Sr4Ca2SSe3Te2 (C2/m)

Sr4Ca2SSe3Te2 was modelled from Ba6SSe3Te2 (C2/m) by replacing Ba by Ca, then replacing 66.7% of the Ca by Sr in an ordered pattern.

How was it computed?
Structure relaxed by HSE06 in the program VASP. Relaxed separately: r2SCAN (VASP) and the machine-learned potential SevenNet-0.

Computing times, on virtual CPUs of a shared Intel Xeon server
Method | k-points | One run
HSE06 (VASP) | 3×2×3 | 8.2 min on 16 CPUs
r2SCAN (VASP) | 6×3×6 | 3.3 min on 16 CPUs
SevenNet-0 | n/a | under 1 s on 1 CPU
One run is the wall time to compute the 12-atom cell from scratch, at fixed geometry with those k-points, plus any analysis of its bands, orbitals and charges, which differs between methods. Semilocal runs correct the energies, forces and stresses of HSE06 (VASP) for a coarse k-mesh, and a single run's time leaves them out.

Spin-orbit coupling is left out of the properties listed below, though the crystal holds Te. The formation energy's elemental references include the S8 molecule. The HSE06 k-mesh is coarse, which can put its gap about 0.1 eV off.

Where are the atoms?
The crystal is monoclinic (C2/m). Its primitive cell in extended XYZ format, in Å:
12
Lattice="-4.4565 0 0 0 -8.9497 0.006 2.2283 2.2305 9.3813" pbc="T T T"
S 0 -4.475 0.003
Se 0 0 0
Se 0 -4.454 6.337
Se -2.228 -2.265 3.051
Te 0 -0.012 6.32
Te -2.228 -6.707 3.067
Sr 0 -0.117 3.023
Sr -2.228 -6.602 6.364
Sr 0 -4.379 3.014
Sr -2.228 -2.34 6.374
Ca 0 -4.409 9.328
Ca -2.228 -2.31 0.06

Ca has 2 S at 3.11, 3 Se at 2.99 to 3.21 and 1 Te at 3.12 Å.

What does the calculation predict?
Property | HSE06 | r2SCAN | SevenNet-0
Band gap (eV) | 2.65 | 2.23 | n/a
Formation energy (eV/atom) | −2.084 | −2.193 | −1.914
Volume per atom (Å³) | 31.19 | 31.30 | 31.64
Bulk modulus (GPa) | n/a | n/a | 39
Harmonic-mean hole mass (m_e) | n/a | 0.44 | n/a

In HSE06 the gap is indirect; the valence edge is mainly Te p and Se p.

What is known of its stability?
At 0 K, SevenNet-0 finds no imaginary vibration in a supercell of 48 atoms. Its HSE06 energy of mixing from Ca6SSe3Te2 and Sr6SSe3Te2 in the C2/m structure is +28 meV/atom.